Magnetic moments of LiCoPtO4 (Imma)

The starting structure is that of LiMnTiO4 (C2/c), with Mn replaced by Co, and Ti replaced by Pt.

Method
VASP relaxed the atoms and the lattice in PBE+U, with PBE PAW potentials (Li_sv, O, Co, Pt), a 520 eV cutoff, Gaussian smearing of 0.05 eV, U = 3.32 eV on Co d and 5×5×5 k-points along the computed cell's own vectors. r2SCAN was run once at that geometry, with no U, from the same starting spins. The spins are collinear and spin–orbit coupling is left out, so no moment has an orbital part. An atom's moment is the part within a sphere round it, so the atoms' moments needn't add up to the cell's.

Computing times, on virtual CPUs of a shared Intel Xeon server
Method | k-points | Work | Runs | Total CPU time
PBE+U (VASP) | 5×5×5 | 1 cell of 14 atoms, relaxed | 17 | 19 h
r2SCAN (VASP) | 5×5×5 | 1 cell of 14 atoms, fixed geometry | 1 | 17 min
A total includes any relaxation, mostly from another method's geometry, and further runs for band edges, spin states, other properties or references, whose cells and meshes can differ.

The PBE+U formation energy is against the pure elements, each relaxed by the same method but with no U on Co. It includes the fitted corrections of Wang et al. (2021) that the Materials Project uses: −0.687 eV for each O and −1.638 eV for each Co. In a test on known compounds, such values lay typically 0.05 eV per atom from measured enthalpies, and over 0.18 in one case of ten. It doesn't show whether the crystal is stable against other compounds.

Results
Property | Method and value
Net spin moment of the 14-atom cell | PBE+U gives 0.00 μB, r2SCAN gives 0.00 μB
Formation energy | PBE+U gives −1.488 eV/atom
Volume | PBE+U gives 10.56 Å³ per atom

In PBE+U the state given has no atom with a moment of 0.1 μB or more, and a gap at the computed k-points. Its spins started with sizes of 0.6 μB on Co. The crystal was first relaxed from a start with parallel spins, and two other patterns of signs were then tried at that geometry. Both ended with much the same moments as the first. An order that wasn't tried may lie lower. The same was done from high starting moments on Co, which ended 67 meV per atom higher, with up to 3.0 μB on Co. The relaxation kept the symmetry of the atoms and their starting spins. Any distortions of under 0.02 Å were then averaged out. The crystal started in the space group C2/c and ended in Imma.

Structure
The crystal is orthorhombic, Imma (No. 74), with a = 5.741 Å, b = 6.133 Å, c = 8.396 Å. These and the sites are of the conventional cell, and the computed one has 14 atoms.

Element | Site | Position | Spin moment in PBE+U (μB) | Spin moment in r2SCAN (μB)
Li | 4e | 0, 3/4, 0.1321 | 0.00 | 0.00
O | 8i | 0.2685, 1/4, 0.0194 | 0.00 | 0.00
O | 8h | 0, 0.0374, 0.2583 | 0.00 | 0.00
Co | 4c | 1/4, 1/4, 1/4 | 0.00 | 0.00
Pt | 4b | 0, 0, 1/2 | 0.00 | 0.00